Relaxed structures: Cd3AsI3

One point defect at a time was put into Cd3AsI3: As vacancy; He interstitial. The perfect cell has 28 atoms. Its lattice was held, and the atoms relaxed.

A neutral As vacancy in Cd3AsI3 (Pm), 28-atom cell, spin-polarized, relaxed in r2SCAN:
27
Lattice="-7.5018 0 7.7853 7.4198 0 7.8922 -7.4608 9.122 -0.0534" pbc="T T T"
Cd -0.339 0 1.461
Cd -3.509 4.636 1.98
Cd -7.779 6.703 3.017
Cd -0.319 2.419 3.071
I -4.534 2.215 3.417
I -4.752 6.817 3.527
I -0.872 2.155 6.022
I -8.333 6.967 5.969
I -0.987 6.83 6.193
I -4.682 4.555 7.238
I 2.779 4.567 7.291
I 2.996 0 7.427
Cd -0.04 4.54 7.621
Cd -7.501 4.582 7.568
I -5.382 0 7.816
Cd 0.166 0 7.796
Cd -3.55 4.486 9.819
Cd -3.503 0 9.921
Cd 4.295 0 9.98
As -0.986 4.385 10.007
As -8.447 4.737 9.954
As -0.94 0 10.114
Cd -0.27 2.229 11.248
Cd -7.731 6.893 11.195
I -4.575 6.907 11.255
I -4.793 2.305 11.366
I -1.028 2.292 14.032

A neutral As vacancy in Cd3AsI3 (Pm), 28-atom cell, spin-polarized, relaxed in PBEsol (doubtful):
27
Lattice="-7.3849 0 7.6583 7.325 0 7.7834 -7.355 9.0265 -0.0626" pbc="T T T"
Cd -0.344 0 0.981
Cd -3.486 4.63 1.946
Cd -0.429 2.221 2.935
Cd -7.784 6.806 2.873
I -4.44 2.183 3.36
I -4.774 6.776 3.43
I -0.857 2.129 5.935
I -8.212 6.898 5.872
I -0.928 6.835 6.243
I -4.606 4.55 7.1
I 2.749 4.476 7.162
I 2.97 0 7.301
Cd -7.385 4.589 7.517
I -5.129 0 7.579
Cd -0.03 4.438 7.58
Cd 0.167 0 7.685
Cd -3.516 4.396 9.667
Cd -3.445 0 9.819
Cd 4.338 0 9.801
As -8.323 4.654 9.9
As -0.893 0 10.018
As -0.968 4.372 9.963
Cd -7.539 6.82 11.089
I -4.469 6.843 11.081
Cd -0.184 2.207 11.152
I -4.804 2.25 11.151
I -0.958 2.191 13.964

A neutral He interstitial in Cd3AsI3 (Pm), 28-atom cell, relaxed in r2SCAN:
29
Lattice="-7.5018 0 7.7853 7.4198 0 7.8922 -7.4608 9.122 -0.0534" pbc="T T T"
Cd -3.497 4.561 1.96
As -0.946 0.006 2.391
Cd -7.715 6.843 3.286
I -4.715 2.276 3.418
Cd -0.266 2.29 3.352
I -4.715 6.846 3.418
He -2.732 4.561 4.949
I -8.436 6.842 6.198
I -0.925 2.248 6.276
I -0.925 6.874 6.276
I -4.662 0.039 7.261
I -4.705 4.561 7.341
I 2.767 4.561 7.289
I -4.662 9.083 7.261
Cd -7.423 0.031 7.834
Cd -7.475 4.561 7.806
Cd -7.423 9.091 7.834
Cd -0.001 4.561 7.874
Cd -3.523 0.014 9.839
Cd -3.523 9.108 9.839
Cd -3.542 4.561 9.906
As -8.465 4.561 10.156
As -0.996 4.561 10.23
As -8.448 9.116 10.176
Cd -7.768 6.832 11.138
Cd -0.295 2.279 11.179
I -4.756 2.267 11.322
I -4.756 6.855 11.322
I -1.016 2.28 14.09

A neutral He interstitial in Cd3AsI3 (Pm), 28-atom cell, relaxed in PBEsol:
29
Lattice="-7.3849 0 7.6583 7.325 0 7.7834 -7.355 9.0265 -0.0626" pbc="T T T"
Cd -3.471 4.513 1.91
As -0.93 0.006 2.36
Cd -7.577 6.772 3.243
Cd -0.239 2.268 3.319
I -4.634 2.252 3.379
I -4.634 6.775 3.379
He -2.665 4.513 4.882
I -8.335 6.77 6.094
I -0.925 2.219 6.184
I -0.925 6.808 6.184
I -4.57 0.051 7.113
I 2.744 4.513 7.143
I -4.57 8.975 7.113
I -4.618 4.513 7.207
Cd -7.3 0.038 7.689
Cd -7.36 4.513 7.66
Cd 0.007 4.513 7.735
Cd -7.3 8.989 7.689
Cd -3.479 0.02 9.68
Cd -3.479 9.007 9.68
Cd -3.502 4.513 9.761
As -8.339 4.513 9.997
As -8.315 9.02 10.019
As -0.97 4.513 10.083
Cd -0.252 2.255 11.027
Cd -7.623 6.759 10.977
I -4.668 2.241 11.178
I -4.668 6.786 11.178
I -1.01 2.257 13.877
